Relaxed structures: Be2Li

One point defect at a time was put into Be2Li: Be vacancy; Li-on-Be antisite; Li vacancy. The perfect cell has 48 atoms. Its lattice was held, and the atoms relaxed.

Be2Li (Fd-3m), relaxed in PBE (GPAW):
{"group": "Fd-3m", "origin": 2, "cell": {"a": 6.271}, "sites": [["Be", "16c", 0, 0, 0], ["Li", "8b", 0.125, 0.125, 0.625]]}

A neutral Be vacancy in Be2Li (Fd-3m), 48-atom cell, relaxed in PBE (GPAW):
{"group": "R-3m", "cell": {"a": 8.868, "c": 21.722}, "sites": [["Be", "3a", 0, 0, 0], ["Be", "9d", 0, 0.5, 0.5], ["Be", "9e", 0, 0.5, 0], ["Be", "18h", 0.0823, 0.1647, 0.4147], ["Be", "18h", 0.0829, 0.1659, 0.9168], ["Be", "36i", 0.0008, 0.2515, 0.2499], ["Li", "6c", 0, 0, 0.1875], ["Li", "6c", 0, 0, 0.3114], ["Li", "18h", 0.0005, 0.5002, 0.6871], ["Li", "18h", 0.0009, 0.5005, 0.8124]]}

A neutral Li-on-Be antisite in Be2Li (Fd-3m), 48-atom cell, relaxed in PBE (GPAW):
{"group": "R-3m", "cell": {"a": 8.868, "c": 21.722}, "sites": [["Be", "3a", 0, 0, 0], ["Be", "9d", 0, 0.5, 0.5], ["Be", "9e", 0, 0.5, 0], ["Be", "18h", 0.083, 0.1659, 0.4109], ["Be", "18h", 0.083, 0.166, 0.9169], ["Be", "36i", 0.001, 0.2524, 0.2496], ["Li", "3b", 0, 0, 0.5], ["Li", "6c", 0, 0, 0.1873], ["Li", "6c", 0, 0, 0.3096], ["Li", "18h", 0.0012, 0.5006, 0.6868], ["Li", "18h", 0.0044, 0.5022, 0.8118]]}

A neutral Li vacancy in Be2Li (Fd-3m), 48-atom cell, relaxed in PBE (GPAW):
{"group": "F-43m", "cell": {"a": 12.541}, "sites": [["Be", "16e", 0.0625, 0.0625, 0.0625], ["Be", "16e", 0.0626, 0.0626, 0.5626], ["Be", "48h", 0.0619, 0.1873, 0.1873], ["Be", "48h", 0.062, 0.1874, 0.6874], ["Li", "4c", 0.25, 0.25, 0.25], ["Li", "16e", 0.1252, 0.1252, 0.3748], ["Li", "16e", 0.1265, 0.1265, 0.8735], ["Li", "24f", 0, 0, 0.2497]]}
